Relaxed structures: Co4NiCu

One point defect at a time was put into Co4NiCu: Co-on-Ni antisite; Cu vacancy. The perfect cell has 36 atoms. Its lattice was held, and the atoms relaxed.

Co4NiCu (P-6), spin-polarized, relaxed in r2SCAN:
{"group": "P-6", "cell": {"a": 4.293, "c": 4.057}, "sites": [["Co", "1c", "1/3", "2/3", 0], ["Co", "3k", 0.0002, 0.3313, 0.5], ["Cu", "1e", "2/3", "1/3", 0], ["Ni", "1a", 0, 0, 0]]}

Co4NiCu (P-6), spin-polarized, relaxed in r2SCAN+rVV10:
{"group": "P-6", "cell": {"a": 4.278, "c": 4.043}, "sites": [["Co", "1c", "1/3", "2/3", 0], ["Co", "3k", 0.0001, 0.3313, 0.5], ["Cu", "1e", "2/3", "1/3", 0], ["Ni", "1a", 0, 0, 0]]}

A neutral Co-on-Ni antisite in Co4NiCu (P-6), 36-atom cell, spin-polarized, relaxed in r2SCAN:
{"group": "P-6", "cell": {"a": 7.436, "c": 8.115}, "sites": [["Co", "1a", 0, 0, 0], ["Co", "3j", 0.0003, 0.3306, 0], ["Co", "3k", 0.3328, 0.0007, 0.5], ["Co", "6l", 0.2203, 0.111, 0.2504], ["Co", "6l", 0.2214, 0.4454, 0.2498], ["Co", "6l", 0.5564, 0.1128, 0.2501], ["Cu", "3j", 0.3357, 0.3355, 0], ["Cu", "3k", 0.0009, 0.6663, 0.5], ["Ni", "1b", 0, 0, 0.5], ["Ni", "1c", "1/3", "2/3", 0], ["Ni", "1d", "1/3", "2/3", 0.5], ["Ni", "1e", "2/3", "1/3", 0], ["Ni", "1f", "2/3", "1/3", 0.5]]}

A neutral Co-on-Ni antisite in Co4NiCu (P-6), 36-atom cell, spin-polarized, relaxed in PBEsol:
{"group": "P-6", "cell": {"a": 7.381, "c": 8.043}, "sites": [["Co", "1a", 0, 0, 0], ["Co", "3j", 0.0006, 0.3316, 0], ["Co", "3k", 0.0004, 0.3328, 0.5], ["Co", "6l", 0.2214, 0.1112, 0.2498], ["Co", "6l", 0.222, 0.4447, 0.2501], ["Co", "6l", 0.5544, 0.1117, 0.2498], ["Cu", "3j", 0.3346, 0.3344, 0], ["Cu", "3k", 0.3342, 0.334, 0.5], ["Ni", "1b", 0, 0, 0.5], ["Ni", "1c", "1/3", "2/3", 0], ["Ni", "1d", "1/3", "2/3", 0.5], ["Ni", "1e", "2/3", "1/3", 0], ["Ni", "1f", "2/3", "1/3", 0.5]]}

A neutral Co-on-Ni antisite in Co4NiCu (P-6), 36-atom cell, spin-polarized, relaxed in r2SCAN+rVV10:
{"group": "P-6", "cell": {"a": 7.409, "c": 8.086}, "sites": [["Co", "1a", 0, 0, 0], ["Co", "3j", 0.0003, 0.3307, 0], ["Co", "3k", 0.3328, 0.0007, 0.5], ["Co", "6l", 0.2204, 0.1111, 0.2504], ["Co", "6l", 0.2215, 0.4454, 0.2498], ["Co", "6l", 0.5564, 0.1128, 0.2501], ["Cu", "3j", 0.3356, 0.3354, 0], ["Cu", "3k", 0.0009, 0.6662, 0.5], ["Ni", "1b", 0, 0, 0.5], ["Ni", "1c", "1/3", "2/3", 0], ["Ni", "1d", "1/3", "2/3", 0.5], ["Ni", "1e", "2/3", "1/3", 0], ["Ni", "1f", "2/3", "1/3", 0.5]]}

A neutral Cu vacancy in Co4NiCu (P-6), 36-atom cell, spin-polarized, relaxed in r2SCAN:
{"group": "P-6", "cell": {"a": 7.436, "c": 8.115}, "sites": [["Co", "3j", 0.3402, 0.3333, 0], ["Co", "3k", 0.3345, 0.3336, 0.5], ["Co", "6l", 0.2212, 0.4429, 0.25], ["Co", "6l", 0.2239, 0.1107, 0.2502], ["Co", "6l", 0.5549, 0.1143, 0.2446], ["Cu", "1a", 0, 0, 0], ["Cu", "1b", 0, 0, 0.5], ["Cu", "1c", "1/3", "2/3", 0], ["Cu", "1d", "1/3", "2/3", 0.5], ["Cu", "1f", "2/3", "1/3", 0.5], ["Ni", "3j", 0.3342, 0.0013, 0], ["Ni", "3k", 0.3354, 0.0008, 0.5]]}

A neutral Cu vacancy in Co4NiCu (P-6), 36-atom cell, spin-polarized, relaxed in PBEsol:
{"group": "P-6", "cell": {"a": 7.381, "c": 8.043}, "sites": [["Co", "3j", 0.3393, 0.3329, 0], ["Co", "3k", 0.3344, 0.3337, 0.5], ["Co", "6l", 0.2217, 0.7781, 0.2497], ["Co", "6l", 0.2239, 0.1119, 0.2498], ["Co", "6l", 0.5568, 0.1159, 0.245], ["Cu", "1a", 0, 0, 0], ["Cu", "1b", 0, 0, 0.5], ["Cu", "1c", "1/3", "2/3", 0], ["Cu", "1d", "1/3", "2/3", 0.5], ["Cu", "1f", "2/3", "1/3", 0.5], ["Ni", "3j", 0.335, 0.0018, 0], ["Ni", "3k", 0.3347, 0.0005, 0.5]]}

A neutral Cu vacancy in Co4NiCu (P-6), 36-atom cell, spin-polarized, relaxed in r2SCAN+rVV10:
{"group": "P-6", "cell": {"a": 7.409, "c": 8.086}, "sites": [["Co", "3j", 0.3403, 0.3332, 0], ["Co", "3k", 0.3346, 0.3336, 0.5], ["Co", "6l", 0.2212, 0.4431, 0.25], ["Co", "6l", 0.2237, 0.1107, 0.2502], ["Co", "6l", 0.555, 0.1145, 0.2445], ["Cu", "1a", 0, 0, 0], ["Cu", "1b", 0, 0, 0.5], ["Cu", "1c", "1/3", "2/3", 0], ["Cu", "1d", "1/3", "2/3", 0.5], ["Cu", "1f", "2/3", "1/3", 0.5], ["Ni", "3j", 0.3342, 0.0013, 0], ["Ni", "3k", 0.3355, 0.0008, 0.5]]}
